Monoclinic Fe2Zr2CSi2 from first principles

The starting structure is a calculated one, made by putting other elements into a structure from the Materials Project or the Crystallography Open Database and relaxing it with the learned potential PET-OMat.

Method
Quantum ESPRESSO relaxed the cell in PBEsol, with GBRV 1.5 ultrasoft PBEsol pseudopotentials, cutoffs of 40 Ry for the orbitals and 320 Ry for the density, and Gaussian smearing of 0.1 eV. A copy was also relaxed with the machine-learned potential PET-OMat-S.

Computing times, on virtual CPUs of a shared AMD EPYC server
Method | k-points | One run
PBEsol (Quantum ESPRESSO) | 11×11×7 | 5 min on 8 CPUs
r2SCAN (VASP) | 11×11×7 | not given
MVS (VASP) | 11×11×7 | not given
PET-OMat-S | n/a | under 1 s on 1 CPU
PBEsol+DMFT (w2dynamics) | 10×10×10 | not given
One run is the wall time to compute the 7-atom cell from scratch, at fixed geometry with those k-points, plus any analysis of its bands, orbitals and charges, which differs between methods. DMFT's k-points and times are for primitive cells, which can have fewer atoms, and one run covers its bands and all the iterations of its loop.

The properties listed below are for a state with no moment on Fe. The formation energy's elemental references include diamond-cubic C. The density of states is a broadened average over interpolated bands, and can be 20% or more from the value at the Fermi level itself.

Structure
The crystal is monoclinic (C2/m). Its primitive cell in extended XYZ format, in Å:
7
Lattice="5.0107 -1.8445 -0.0111 5.0107 1.8445 -0.0111 -3.9085 0 5.0475" pbc="T T T"
C 0 0 0
Si -1.172 0 3.491
Si 7.285 0 1.534
Fe 1.686 0 0.479
Fe 4.427 0 4.546
Zr 1.623 0 3.554
Zr 4.49 0 1.471

Stability
At 0 K, PET-OMat-S finds no imaginary vibration in a supercell of 56 atoms.

Properties
Property | Method and value
Formation energy (eV/atom) | PBEsol gives −0.814, PET-OMat-S gives −0.742
Volume per atom (Å³) | PBEsol gives 13.31, PET-OMat-S gives 13.66
Bulk modulus (GPa) | PET-OMat-S gives 180
Density of states at E_F (states/eV per atom) | PBEsol gives 0.47

It has no band gap in PBEsol, and the states at the Fermi level are mainly Fe d and Zr d. Dynamical mean-field theory (PBEsol+DMFT in w2dynamics; U = 6.6 eV and J = 0.82 eV on Fe d) describes the paramagnet at 600 K. Such results depend on U and J. The paramagnet is a Fermi liquid. It has a mass enhancement of 1.2 and no large unscreened d moment.